Crystal record: La3Ag4Sn2Ge2 (C2/m)

The starting structure is a calculated one from the Open Quantum Materials Database.

Method
We optimised the atoms and lattice with plane-wave r2SCAN in our DFT code, keeping the symmetry. We then ran the hybrid HSE06 (our DFT code) on the result. For comparison we relaxed it with PBEsol (our DFT code) and the machine-learned potential MACE-MPA-0.

Computing times, on virtual CPUs of a shared AMD EPYC server
Method | k-points | One run
r2SCAN (our DFT code) | 5×5×8 | 78 s on 2 CPUs
r2SCAN (VASP) | 5×5×8 | not given
PBEsol (our DFT code) | 5×5×8 | 60 s on 2 CPUs
r2SCAN+SOC (our DFT code) | 5×5×8 | 95 s on 4 CPUs
HSE06 (our DFT code) | 5×5×8 | 2.6 min on 12 CPUs
HSEsol (our DFT code) | 5×5×8 | 68 s on 12 CPUs
MACE-MPA-0 | n/a | under 1 s on 1 CPU
One run is the wall time to compute the 11-atom cell from scratch, at fixed geometry with those k-points, plus any analysis of its bands, orbitals and charges, which differs between methods.

To within 0.02 Å, the relaxed crystal has the higher symmetry Immm. In a test of crystals so near a higher symmetry, about one in twenty had stopped over 1 meV per atom short of its minimum. HSE06 tends to make a metal's bands too wide and its moments too large, so a GGA is often nearer to measurement. The density of states is a broadened average over interpolated bands, and can be 20% or more from the value at the Fermi level itself.

Structure
data_La3Ag4Sn2Ge2
_symmetry_space_group_name_H-M 'C2/m'
_symmetry_Int_Tables_number 12
_cell_length_a 8.599
_cell_length_b 15.474
_cell_length_c 4.669
_cell_angle_alpha 90
_cell_angle_beta 122.87
_cell_angle_gamma 90
loop_
_atom_site_label
_atom_site_fract_x
_atom_site_fract_y
_atom_site_fract_z
Ge1 0.6774 0 0.1773
Ag1 0.3068 0.34 0.3069
Sn1 0 0.2168 0
La1 0 0 0
La2 0 0.3729 0.5

Properties
Formation energy (eV/atom): r2SCAN gives −0.657, PBEsol gives −0.644, MACE-MPA-0 gives −0.609
Volume per atom (Å³): r2SCAN gives 23.72, PBEsol gives 22.83, MACE-MPA-0 gives 24.04
Bulk modulus (GPa): PBEsol gives 85
Density of states within 0.4 eV of E_F (states/eV per atom): r2SCAN gives 0.28, HSE06 gives 0.23, PBEsol gives 0.32
Shear modulus (GPa): PBEsol gives 48
Debye temperature from elasticity (K): PBEsol gives 284

It has no band gap in r2SCAN. It has none in HSE06 or HSEsol either.

Stability
At 0 K, PBEsol finds no imaginary vibration at the zone centre, though MACE-MPA-0 finds a vibration that is very soft or unstable.